Relaxed structures: PtCu3

Biaxial strain was applied to PtCu3 in the (110) plane. Positive strain is tensile. The atoms and the rest of the lattice relaxed, so that the only stress is the imposed one.

PtCu3 (Pm-3m), -2% biaxial strain in the (110) plane, relaxed in r2SCAN:
{"group": "Cmmm", "cell": {"a": 5.107, "b": 5.324, "c": 3.611}, "sites": [["Cu", "2b", 0, 0.5, 0], ["Cu", "4f", 0.25, 0.25, 0.5], ["Pt", "2a", 0, 0, 0]]}

PtCu3 (Pm-3m), -2% biaxial strain in the (110) plane, relaxed in PBEsol:
{"group": "Cmmm", "cell": {"a": 5.083, "b": 5.299, "c": 3.594}, "sites": [["Cu", "2b", 0, 0.5, 0], ["Cu", "4f", 0.25, 0.25, 0.5], ["Pt", "2a", 0, 0, 0]]}

PtCu3 (Pm-3m), -2% biaxial strain in the (110) plane, relaxed in HSE06:
{"group": "Cmmm", "cell": {"a": 5.149, "b": 5.356, "c": 3.641}, "sites": [["Cu", "2b", 0, 0.5, 0], ["Cu", "4f", 0.25, 0.25, 0.5], ["Pt", "2a", 0, 0, 0]]}

PtCu3 (Pm-3m), -1% biaxial strain in the (110) plane, relaxed in r2SCAN:
{"group": "Cmmm", "cell": {"a": 5.159, "b": 5.266, "c": 3.648}, "sites": [["Cu", "2b", 0, 0.5, 0], ["Cu", "4f", 0.25, 0.25, 0.5], ["Pt", "2a", 0, 0, 0]]}

PtCu3 (Pm-3m), -1% biaxial strain in the (110) plane, relaxed in PBEsol:
{"group": "Cmmm", "cell": {"a": 5.135, "b": 5.241, "c": 3.631}, "sites": [["Cu", "2b", 0, 0.5, 0], ["Cu", "4f", 0.25, 0.25, 0.5], ["Pt", "2a", 0, 0, 0]]}

PtCu3 (Pm-3m), -1% biaxial strain in the (110) plane, relaxed in HSE06:
{"group": "Cmmm", "cell": {"a": 5.202, "b": 5.303, "c": 3.678}, "sites": [["Cu", "2b", 0, 0.5, 0], ["Cu", "4f", 0.25, 0.25, 0.5], ["Pt", "2a", 0, 0, 0]]}

PtCu3 (Pm-3m), +1% biaxial strain in the (110) plane, relaxed in r2SCAN:
{"group": "Cmmm", "cell": {"a": 5.162, "b": 5.263, "c": 3.722}, "sites": [["Cu", "2b", 0, 0.5, 0], ["Cu", "4f", 0.25, 0.25, 0.5], ["Pt", "2a", 0, 0, 0]]}

PtCu3 (Pm-3m), +1% biaxial strain in the (110) plane, relaxed in PBEsol:
{"group": "Cmmm", "cell": {"a": 5.138, "b": 5.238, "c": 3.704}, "sites": [["Cu", "2b", 0, 0.5, 0], ["Cu", "4f", 0.25, 0.25, 0.5], ["Pt", "2a", 0, 0, 0]]}

PtCu3 (Pm-3m), +1% biaxial strain in the (110) plane, relaxed in HSE06:
{"group": "Cmmm", "cell": {"a": 5.209, "b": 5.307, "c": 3.752}, "sites": [["Cu", "2b", 0, 0.5, 0], ["Cu", "4f", 0.25, 0.25, 0.5], ["Pt", "2a", 0, 0, 0]]}

PtCu3 (Pm-3m), +2% biaxial strain in the (110) plane, relaxed in r2SCAN:
{"group": "Cmmm", "cell": {"a": 5.12, "b": 5.315, "c": 3.758}, "sites": [["Cu", "2b", 0, 0.5, 0], ["Cu", "4f", 0.25, 0.25, 0.5], ["Pt", "2a", 0, 0, 0]]}

PtCu3 (Pm-3m), +2% biaxial strain in the (110) plane, relaxed in PBEsol:
{"group": "Cmmm", "cell": {"a": 5.097, "b": 5.29, "c": 3.741}, "sites": [["Cu", "2b", 0, 0.5, 0], ["Cu", "4f", 0.25, 0.25, 0.5], ["Pt", "2a", 0, 0, 0]]}

PtCu3 (Pm-3m), +2% biaxial strain in the (110) plane, relaxed in HSE06:
{"group": "Cmmm", "cell": {"a": 5.172, "b": 5.359, "c": 3.79}, "sites": [["Cu", "2b", 0, 0.5, 0], ["Cu", "4f", 0.25, 0.25, 0.5], ["Pt", "2a", 0, 0, 0]]}

PtCu3 (Pm-3m), +2% biaxial strain in the (110) plane, other dimensions held, relaxed in r2SCAN:
{"group": "Cmmm", "cell": {"a": 5.211, "b": 5.315, "c": 3.758}, "sites": [["Cu", "2b", 0, 0.5, 0], ["Cu", "4f", 0.25, 0.25, 0.5], ["Pt", "2a", 0, 0, 0]]}

PtCu3 (Pm-3m), +2% biaxial strain in the (110) plane, other dimensions held, relaxed in PBEsol:
{"group": "Cmmm", "cell": {"a": 5.186, "b": 5.29, "c": 3.741}, "sites": [["Cu", "2b", 0, 0.5, 0], ["Cu", "4f", 0.25, 0.25, 0.5], ["Pt", "2a", 0, 0, 0]]}

PtCu3 (Pm-3m), +2% biaxial strain in the (110) plane, other dimensions held, relaxed in HSE06:
{"group": "Cmmm", "cell": {"a": 5.254, "b": 5.359, "c": 3.79}, "sites": [["Cu", "2b", 0, 0.5, 0], ["Cu", "4f", 0.25, 0.25, 0.5], ["Pt", "2a", 0, 0, 0]]}
